Relaxed structures: Ga6AlN7

The amount of Si in Ga6AlN7 was varied, by putting it in place of one N atom (site 1 of 7) in cells of 42 and 14 atoms. In each cell the atoms and the lattice relaxed.

Si substituting for N (site 1 of 7) in Ga6AlN7 (R3m), 4.76% Si, spin-polarized, relaxed in r2SCAN:
42
Lattice="-4.7973 -2.7697 -0.0001 4.7973 -2.7697 0 1.5992 0.9233 18.4263" pbc="T T T"
Ga -1.599 -2.985 0.168
Ga -4.611 -2.662 0.168
Ga 1.413 -2.662 0.168
N -1.599 -2.816 2.124
N 1.559 -2.747 2.124
N 0.04 0.023 2.123
Ga 3.198 -1.871 2.767
Ga -3.177 -1.834 2.767
Ga -0.022 -1.834 2.767
N 3.198 -1.857 4.713
N -3.19 -1.842 4.713
N -0.009 -1.841 4.713
Ga 0 -3.692 5.356
Ga -1.6 -0.924 5.379
Ga 1.6 -0.924 5.357
N 0 -3.692 7.318
N -1.6 -0.924 7.331
N 1.6 -0.924 7.318
Al -1.599 -2.771 7.906
Al 1.598 -2.769 7.906
Al 0.001 0.001 7.9
N -1.599 -2.771 9.79
N 1.598 -2.769 9.79
N 0.001 0.001 9.78
Ga -3.202 -1.849 10.445
Ga 0 -1.841 10.445
Ga 3.203 -1.85 10.445
N -3.213 -1.855 12.389
N 3.213 -1.855 12.389
N 0 -1.83 12.389
Ga 0 -3.665 13.034
Ga -1.623 -0.937 13.035
Ga 1.623 -0.937 13.034
N 0 -3.637 14.981
N -1.648 -0.951 14.981
N 1.648 -0.951 14.981
Ga 0 0 15.466
Ga -1.599 -2.77 15.722
Ga 1.599 -2.77 15.722
Si 0 0 17.7
N -1.599 -2.77 17.766
N 1.599 -2.77 17.766

Si substituting for N (site 1 of 7) in Ga6AlN7 (R3m), 4.76% Si, spin-polarized, relaxed in PBEsol:
42
Lattice="-4.7973 -2.7697 -0.0001 4.7973 -2.7697 0 1.5993 0.9234 18.4292" pbc="T T T"
Ga -1.599 -2.989 0.17
Ga -4.607 -2.66 0.169
Ga 1.409 -2.66 0.17
N -1.599 -2.816 2.124
N 1.559 -2.747 2.124
N 0.04 0.023 2.123
Ga 3.198 -1.872 2.766
Ga -3.176 -1.834 2.766
Ga -0.022 -1.833 2.766
N 3.199 -1.857 4.713
N -3.189 -1.841 4.713
N -0.009 -1.841 4.713
Ga 0 -3.692 5.356
Ga -1.6 -0.924 5.38
Ga 1.6 -0.924 5.356
N 0 -3.692 7.316
N -1.6 -0.924 7.332
N 1.6 -0.924 7.317
Al -1.599 -2.771 7.906
Al 1.598 -2.769 7.906
Al 0.002 0.001 7.9
N -1.599 -2.771 9.795
N 1.598 -2.769 9.795
N 0.001 0.001 9.784
Ga -3.202 -1.849 10.447
Ga 0 -1.841 10.447
Ga 3.203 -1.85 10.447
N -3.213 -1.855 12.392
N 3.214 -1.855 12.392
N 0 -1.829 12.392
Ga 0 -3.665 13.037
Ga -1.623 -0.937 13.037
Ga 1.623 -0.937 13.037
N 0 -3.636 14.984
N -1.648 -0.951 14.985
N 1.648 -0.951 14.984
Ga 0 0 15.465
Ga -1.599 -2.77 15.727
Ga 1.599 -2.77 15.727
Si 0 0 17.701
N -1.599 -2.77 17.764
N 1.599 -2.769 17.764

Si substituting for N (site 1 of 7) in Ga6AlN7 (R3m), 14.3% Si, relaxed in r2SCAN:
14
Lattice="1.6012 2.7733 0 -1.6012 2.7733 0 0 -1.8489 19.3091" pbc="T T T"
Ga 0 0 0.596
N 0 0 2.53
Ga 0 3.698 3.168
N 0 3.698 5.111
Ga 0 1.849 5.765
N 0 1.849 7.721
Al 0 0 8.304
N 0 0 10.185
Ga 0 3.698 10.844
N 0 3.698 12.787
Ga 0 1.849 13.431
N 0 1.849 15.378
Ga 0 0 16.045
Si 0 0 18.472

Si substituting for N (site 1 of 7) in Ga6AlN7 (R3m), 14.3% Si, relaxed in PBEsol:
14
Lattice="1.5996 2.7706 0 -1.5996 2.7706 0 0 -1.8471 19.3265" pbc="T T T"
Ga 0 0 0.601
N 0 0 2.535
Ga 0 3.694 3.173
N 0 3.694 5.117
Ga 0 1.847 5.771
N 0 1.847 7.727
Al 0 0 8.311
N 0 0 10.198
Ga 0 3.694 10.854
N 0 3.694 12.799
Ga 0 1.847 13.442
N 0 1.847 15.391
Ga 0 0 16.056
Si 0 0 18.48
